Relaxed structures: SrCa2F6

In SrCa2F6, every Ca atom was replaced by Mg, Cd or Ba. Each began in the structure of SrCa2F6, and the atoms and the lattice relaxed within its symmetry.

SrCd2F6 (P-3m1), held on the lattice of SrCa2F6, relaxed in PBEsol:
{"group": "P-3m1", "cell": {"a": 3.921, "c": 9.566}, "sites": [["Cd", "2d", "1/3", "2/3", 0.8419], ["F", "2c", 0, 0, 0.2359], ["F", "2d", "1/3", "2/3", 0.0813], ["F", "2d", "1/3", "2/3", 0.5963], ["Sr", "1b", 0, 0, 0.5]]}
